Computed properties of La4Au3Ge (Pmm2)

The starting structure is a calculated one from the Alexandria database (agm006102613).

Our DFT code relaxed the cell in r2SCAN, with our DFT code's soft PAW datasets, plane waves to 500 eV, Gaussian smearing of 0.1 eV. A copy was also relaxed with the hybrid HSE06 (our DFT code), PBEsol (our DFT code) and the machine-learned potential PET-OMat-S.

Computing times, on virtual CPUs of a shared AMD EPYC server
Method | k-points | One run
r2SCAN (our DFT code) | 9×8×3 | 1.9 min on 1 CPU
PBEsol (our DFT code) | 9×8×3 | 86 s on 1 CPU
mBEEF (VASP) | 9×8×3 | not given
r2SCAN+SOC (our DFT code) | 9×8×3 | 2.9 min on 2 CPUs
HSE06 (our DFT code) | 7×7×3 | 70 s on 6 CPUs
PET-OMat-S | n/a | under 1 s on 1 CPU
One run is the wall time to compute the 8-atom cell from scratch, at fixed geometry with those k-points, plus any analysis of its bands, orbitals and charges, which differs between methods.

HSE06 tends to make a metal's bands too wide and its moments too large, so a GGA is often nearer to measurement. The density of states is a broadened average over interpolated bands, and can be 20% or more from the value at the Fermi level itself.

The crystal is orthorhombic (Pmm2). Its primitive cell in JSON:
{"lattice_angstrom": [[4.1884, 0.0, 0.0], [0.0, 4.6562, 0.0], [0.0, 0.0, 11.4185]], "species": ["Ge", "La", "La", "La", "La", "Au", "Au", "Au"], "fractional": [[0.5, 0.5, 0.0504], [0.0, 0.0, 0.9999], [0.0, 0.5, 0.2668], [0.5, 0.0, 0.501], [0.5, 0.5, 0.7761], [0.0, 0.0, 0.7204], [0.0, 0.5, 0.548], [0.5, 0.0, 0.2212]]}

Property | r2SCAN | HSE06 | PBEsol | PET-OMat-S
Formation energy (eV/atom) | −0.893 | −0.845 | −0.783 | −0.828
Volume per atom (Å³) | 27.84 | 27.95 | 26.60 | 28.01
Bulk modulus (GPa) | 67 | 65 | 71 | 60
Density of states at E_F (states/eV per atom) | 0.85 | 0.69 | 0.89 | n/a
Shear modulus (GPa) | 18 | 17 | 19 | 14
Debye temperature from elasticity (K) | 158 | 153 | 158 | 137
Highest phonon at Γ (cm⁻¹) | n/a | 137 | 146 | 135

It has no band gap in r2SCAN. It has none in HSE06 either. LDA in the program GPAW has no result, as it didn't converge within the allowed steps.

At 0 K, PBEsol finds no imaginary vibration at the zone centre.